Orthorhombic Ca2Co5C4 from first principles

The starting structure is that of Ca2Rh5B4 (Fmmm), with Rh replaced by Co, and B replaced by C.

Method
VASP relaxed the atoms and the lattice in PBE, with PBE PAW potentials (C, Ca_pv, Co), a 520 eV cutoff, Gaussian smearing of 0.1 eV and 7×7×7 k-points along the computed cell's own vectors. The spins are collinear and spin–orbit coupling is left out, so no moment has an orbital part. An atom's moment is the part within a sphere round it, so the atoms' moments needn't add up to the cell's. In a test, a search of spin orders like the one below ended with antiparallel spins for three in four known antiferromagnets, and with parallel ones for seven in eight ferromagnets.

Computing times, on virtual CPUs of a shared server
Method | k-points | Work | Runs | Total CPU time
PBE (VASP) | 7×7×7 | 1 cell of 11 atoms, relaxed | 7 | 6.2 h
A total includes any relaxation, mostly from another method's geometry, and further runs for band edges, spin states, other properties or references, whose cells and meshes can differ.

The PBE formation energy is against the pure elements, each relaxed by the same method, and has no fitted corrections. In a test on known compounds, such values lay typically 0.05 eV per atom from measured enthalpies, and over 0.18 in one case of ten. It doesn't show whether the crystal is stable against other compounds.

Structure
The crystal is orthorhombic (Fmmm). Its 11-atom cell in extended XYZ format, in Å:
11
Lattice="0 4.8028 4.978 2.4798 0 4.978 2.4798 4.8028 0" pbc="T T T"
C 2.48 6.322 6.272
C 2.48 3.283 3.684
C 2.48 6.322 3.684
C 2.48 3.283 6.272
Ca 2.48 4.803 8.433
Ca 2.48 4.803 1.523
Co 2.48 4.803 4.978
Co 1.24 2.401 4.978
Co 1.24 2.401 0
Co 3.72 7.204 7.467
Co 1.24 2.401 2.489

Spin moments in μB, in the same order of atoms:
PBE: 0.00 0.00 0.00 0.00 −0.01 −0.01 0.41 0.20 0.20 −0.18 −0.18

Results
Net spin moment of the 11-atom cell: PBE gives 0.39 μB
Formation energy: PBE gives −0.002 eV/atom
Volume: PBE gives 10.78 Å³ per atom

In PBE the state given has antiparallel spins that don't cancel, and no gap or one of under 0.1 eV. Its spins started with sizes of 2.5 μB on Co. The crystal was first relaxed from a start with parallel spins, and two other patterns of signs were then tried at that geometry. The first state is the one given. The nearest other had antiparallel spins that cancel, and lay within 1 meV per atom of Co of it, above or below. So small a difference leaves the true order open. The relaxation kept the symmetry of the atoms and their starting spins. Any distortions of under 0.02 Å were then averaged out.